Relaxed structures: Cu3VSe4

The amount of As in Cu3VSe4 was varied, by putting it in place of one Se atom in cells of 32, 16 and 8 atoms. In each cell the atoms and the lattice relaxed.

Cu3VSe4 (P-43m), relaxed in rSCAN (GPAW):
{"group": "P-43m", "cell": {"a": 5.589}, "sites": [["Cu", "3d", 0, 0, 0.5], ["Se", "4e", 0.2425, 0.2425, 0.2425], ["V", "1a", 0, 0, 0]]}

As substituting for Se in Cu3VSe4 (P-43m), 6.25% As, relaxed in r2SCAN (VASP):
{"group": "R3m", "cell": {"a": 15.795, "c": 9.679}, "sites": [["As", "3a", 0, 0, 0.2423], ["Cu", "9b", 0.0826, 0.1651, 0.1677], ["Cu", "9b", 0.1663, 0.0832, 0.8327], ["Cu", "18c", 0, 0.2502, 0.5005], ["Se", "9b", 0.0813, 0.1626, 0.9182], ["Se", "9b", 0.167, 0.3339, 0.5755], ["Se", "9b", 0.1715, 0.0858, 0.5854], ["Se", "18c", 0.0052, 0.2521, 0.2528], ["V", "3a", 0, 0, 0.9999], ["V", "9b", 0.1668, 0.3336, 0.3332]]}

As substituting for Se in Cu3VSe4 (P-43m), 6.25% As, relaxed in PBEsol (VASP):
{"group": "R3m", "cell": {"a": 15.6, "c": 9.558}, "sites": [["As", "3a", 0, 0, 0.2467], ["Cu", "9b", 0.0828, 0.1655, 0.1673], ["Cu", "9b", 0.1661, 0.0831, 0.8325], ["Cu", "18c", 0.0001, 0.2502, 0.5006], ["Se", "9b", 0.0823, 0.1647, 0.9171], ["Se", "9b", 0.1671, 0.3341, 0.5787], ["Se", "9b", 0.1693, 0.0846, 0.5841], ["Se", "18c", 0.0031, 0.251, 0.2518], ["V", "3a", 0, 0, 0.9999], ["V", "9b", 0.1669, 0.3337, 0.3332]]}

As substituting for Se in Cu3VSe4 (P-43m), 12.5% As, relaxed in r2SCAN (VASP):
{"group": "R3m", "cell": {"a": 7.882, "c": 19.446}, "sites": [["As", "3a", 0, 0, 0.1208], ["Cu", "9b", 0.002, 0.501, 0.7503], ["Cu", "9b", 0.167, 0.3339, 0.5831], ["Se", "3a", 0, 0, 0.6206], ["Se", "9b", 0.0079, 0.5039, 0.6261], ["Se", "9b", 0.0103, 0.5052, 0.1267], ["V", "3a", 0, 0, 0.5004], ["V", "3a", 0, 0, 0.9998]]}

As substituting for Se in Cu3VSe4 (P-43m), 12.5% As, relaxed in PBEsol (VASP):
{"group": "R3m", "cell": {"a": 7.779, "c": 19.21}, "sites": [["As", "3a", 0, 0, 0.1229], ["Cu", "9b", 0.0008, 0.5004, 0.75], ["Cu", "9b", 0.167, 0.3339, 0.5833], ["Se", "3a", 0, 0, 0.6223], ["Se", "9b", 0.0033, 0.5017, 0.6254], ["Se", "9b", 0.0058, 0.5029, 0.1263], ["V", "3a", 0, 0, 0.5005], ["V", "3a", 0, 0, 0.9996]]}

As substituting for Se in Cu3VSe4 (P-43m), 25% As, relaxed in r2SCAN (VASP):
{"group": "R3m", "cell": {"a": 7.864, "c": 9.795}, "sites": [["As", "3a", 0, 0, 0.24], ["Cu", "9b", 0.1674, 0.3347, 0.8331], ["Se", "9b", 0.1711, 0.3422, 0.5867], ["V", "3a", 0, 0, 0.0005]]}

As substituting for Se in Cu3VSe4 (P-43m), 25% As, relaxed in PBEsol (VASP):
{"group": "R3m", "cell": {"a": 7.756, "c": 9.673}, "sites": [["As", "3a", 0, 0, 0.2444], ["Cu", "9b", 0.1668, 0.3337, 0.8328], ["Se", "9b", 0.1687, 0.3374, 0.5856], ["V", "3a", 0, 0, 0.0004]]}

As substituting for Se in Cu3VSe4 (P-43m), 25% As, relaxed in rSCAN (GPAW):
{"group": "R3m", "cell": {"a": 7.872, "c": 9.798}, "sites": [["As", "3a", 0, 0, 0.2399], ["Cu", "9b", 0.1674, 0.3348, 0.8332], ["Se", "9b", 0.1713, 0.3426, 0.5867], ["V", "3a", 0, 0, 0.0004]]}
